Relaxed structures: Co2HfSi2

In Co2HfSi2, one Hf atom in 5 was replaced by Li or Ir. All runs used one cell of 25 atoms, in which the atoms and the lattice relaxed.

Co2HfSi2 (I4/mmm), relaxed in r2SCAN+SOC:
{"group": "I4/mmm", "cell": {"a": 3.698, "c": 9.549}, "sites": [["Co", "4d", 0, 0.5, 0.25], ["Hf", "2a", 0, 0, 0], ["Si", "4e", 0, 0, 0.3783]]}

Li substituting for Hf in Co2HfSi2 (I4/mmm), 1 in 5, relaxed in r2SCAN:
{"group": "I4/m", "cell": {"a": 8.29, "c": 9.533}, "sites": [["Co", "4d", 0, 0.5, 0.25], ["Co", "16i", 0.1006, 0.7984, 0.2511], ["Hf", "8h", 0.1008, 0.3, 0.5], ["Li", "2a", 0, 0, 0], ["Si", "4e", 0, 0, 0.3773], ["Si", "16i", 0.0991, 0.2981, 0.1226]]}

Li substituting for Hf in Co2HfSi2 (I4/mmm), 1 in 5, relaxed in PBEsol:
{"group": "I4/m", "cell": {"a": 8.261, "c": 9.526}, "sites": [["Co", "4d", 0, 0.5, 0.25], ["Co", "16i", 0.1005, 0.7985, 0.251], ["Hf", "8h", 0.1007, 0.3002, 0.5], ["Li", "2a", 0, 0, 0], ["Si", "4e", 0, 0, 0.3779], ["Si", "16i", 0.0993, 0.2982, 0.1222]]}

Li substituting for Hf in Co2HfSi2 (I4/mmm), 1 in 5, relaxed in r2SCAN+SOC:
{"group": "I4/m", "cell": {"a": 8.289, "c": 9.53}, "sites": [["Co", "4d", 0, 0.5, 0.25], ["Co", "16i", 0.1006, 0.7983, 0.2512], ["Hf", "8h", 0.1007, 0.3, 0.5], ["Li", "2a", 0, 0, 0], ["Si", "4e", 0, 0, 0.3773], ["Si", "16i", 0.0991, 0.298, 0.1226]]}

Ir substituting for Hf in Co2HfSi2 (I4/mmm), 1 in 5, relaxed in r2SCAN:
25
Lattice="5.5884 1.831 4.7927 1.8686 -5.5103 -4.7927 5.5884 1.831 -4.7927" pbc="T T T"
Co 7.405 -1.844 -7.187
Co 5.526 -3.666 -7.147
Si 7.391 -3.672 -5.938
Hf 5.513 -1.854 -4.779
Hf 9.247 -1.81 -4.779
Si 3.681 -3.678 -3.597
Si 7.391 -3.672 -3.62
Si 3.703 0.042 -3.612
Si 7.415 -0.011 -3.587
Si 11.153 -0.025 -3.605
Co 5.526 -3.666 -2.41
Co 3.685 -1.821 -2.379
Co 7.405 -1.844 -2.37
Co 5.541 -0.001 -2.379
Co 9.274 0.01 -2.385
Co 7.403 1.831 -2.302
Si 5.565 -1.856 -1.159
Si 1.827 -1.842 -1.178
Si 9.27 -1.847 -1.168
Si 9.292 1.873 -1.152
Ir 0.73 -0.031 0.014
Hf 3.734 -0.01 0.014
Hf 7.417 0.011 0.014
Co 7.403 1.831 2.33
Co 5.541 -0.001 2.407

Ir substituting for Hf in Co2HfSi2 (I4/mmm), 1 in 5, relaxed in PBEsol:
25
Lattice="5.559 1.8233 4.7841 1.858 -5.4848 -4.7841 5.559 1.8233 -4.7841" pbc="T T T"
Co 7.371 -1.836 -7.178
Co 5.507 -3.647 -7.142
Si 7.357 -3.656 -5.922
Hf 5.489 -1.843 -4.77
Hf 9.194 -1.802 -4.77
Si 3.668 -3.667 -3.597
Si 7.357 -3.656 -3.618
Si 3.687 0.04 -3.611
Si 7.376 -0.005 -3.589
Si 11.097 -0.018 -3.605
Co 5.507 -3.647 -2.398
Co 3.671 -1.815 -2.376
Co 7.371 -1.836 -2.362
Co 5.516 0.002 -2.382
Co 9.23 0.009 -2.38
Co 7.37 1.823 -2.307
Si 1.817 -1.828 -1.167
Si 5.538 -1.841 -1.151
Si 9.227 -1.843 -1.159
Si 9.246 1.864 -1.145
Ir 0.62 -0.027 0.014
Hf 3.707 -0.015 0.014
Hf 7.388 0.009 0.014
Co 7.37 1.823 2.336
Co 5.516 0.002 2.41

Ir substituting for Hf in Co2HfSi2 (I4/mmm), 1 in 5, relaxed in r2SCAN+SOC:
25
Lattice="5.5884 1.8299 4.7914 1.8686 -5.5071 -4.7914 5.5884 1.8299 -4.7914" pbc="T T T"
Co 7.406 -1.844 -7.19
Co 5.527 -3.663 -7.145
Si 7.392 -3.67 -5.935
Hf 5.515 -1.853 -4.777
Hf 9.247 -1.811 -4.777
Si 3.683 -3.674 -3.597
Si 7.392 -3.67 -3.619
Si 3.703 0.042 -3.612
Si 7.417 -0.014 -3.587
Si 11.151 -0.024 -3.605
Co 5.527 -3.663 -2.409
Co 3.686 -1.819 -2.378
Co 7.406 -1.844 -2.364
Co 5.542 0 -2.382
Co 9.274 0.011 -2.385
Co 7.405 1.829 -2.304
Si 5.563 -1.854 -1.158
Si 1.828 -1.843 -1.176
Si 9.271 -1.844 -1.166
Si 9.291 1.872 -1.151
Ir 0.72 -0.031 0.014
Hf 3.731 -0.01 0.014
Hf 7.417 0.012 0.014
Co 7.405 1.829 2.332
Co 5.542 0 2.41
